Relaxed structures: WRuO4

Films of WRuO4 with (100) faces were cut to different thicknesses. Each has the bulk's composition, and bare surfaces. Indices refer to the conventional cell of the ordered crystal (Cmmm). On the tetragonal axes of the simpler crystal in which Ru and W aren't told apart, (100) is of the type {110}. The in-plane lattice was held at the bulk's, and all atoms relaxed.

WRuO4 (Cmmm), relaxed in PBE (Quantum ESPRESSO):
{"group": "Cmmm", "cell": {"a": 6.799, "b": 6.892, "c": 2.83}, "sites": [["O", "4g", 0.2158, 0.5, 0], ["O", "4j", 0, 0.2061, 0.5], ["Ru", "2c", 0, 0.5, 0.5], ["W", "2a", 0, 0, 0]]}

The (100) surface of WRuO4 (Cmmm), 3.4 Å film, relaxed in PBE (Quantum ESPRESSO):
6
Lattice="6.892 0 0 0 2.8297 0 0 0 15.941" pbc="T T F"
O 0 0 6.71
W 3.446 0 7.971
Ru 0 1.415 7.971
O 2.087 1.415 7.971
O 4.805 1.415 7.971
O 0 0 9.231

The (100) surface of WRuO4 (Cmmm), 6.8 Å film, relaxed in PBE (Quantum ESPRESSO):
12
Lattice="6.892 0 0 0 2.8297 0 0 0 19.3505" pbc="T T F"
O 0 0 6.315
Ru 0 1.415 7.58
O 2.104 1.415 7.746
O 4.788 1.415 7.746
W 3.446 0 8.255
O 0 0 9.312
O 3.446 0 10.038
W 0 0 11.095
O 1.342 1.415 11.605
O 5.55 1.415 11.605
Ru 3.446 1.415 11.771
O 3.446 0 13.035

The (100) surface of WRuO4 (Cmmm), 10.2 Å film, relaxed in PBE (Quantum ESPRESSO):
18
Lattice="6.892 0 0 0 2.8297 0 0 0 22.7599" pbc="T T F"
O 0 0 6.48
O 2.105 1.415 7.676
O 4.787 1.415 7.676
Ru 0 1.415 7.776
W 3.446 0 8.122
O 0 0 9.441
O 3.446 0 9.922
W 0 0 11.38
O 1.418 1.415 11.38
Ru 3.446 1.415 11.38
O 5.474 1.415 11.38
O 3.446 0 12.838
O 0 0 13.319
W 3.446 0 14.638
Ru 0 1.415 14.984
O 2.105 1.415 15.084
O 4.787 1.415 15.084
O 0 0 16.28

The (100) surface of WRuO4 (Cmmm), 13.6 Å film, relaxed in PBE (Quantum ESPRESSO):
24
Lattice="6.892 0 0 0 2.8297 0 0 0 26.1693" pbc="T T F"
O 0 0 6.354
Ru 0 1.415 7.627
O 2.104 1.415 7.7
O 4.788 1.415 7.7
W 3.446 0 8.186
O 0 0 9.328
O 3.446 0 9.972
W 0 0 11.173
O 1.417 1.415 11.372
O 5.475 1.415 11.372
Ru 3.446 1.415 11.581
O 3.446 0 12.937
O 0 0 13.232
Ru 0 1.415 14.589
O 2.029 1.415 14.798
O 4.863 1.415 14.798
W 3.446 0 14.996
O 0 0 16.197
O 3.446 0 16.842
W 0 0 17.983
O 1.342 1.415 18.47
Ru 3.446 1.415 18.542
O 5.55 1.415 18.47
O 3.446 0 19.815
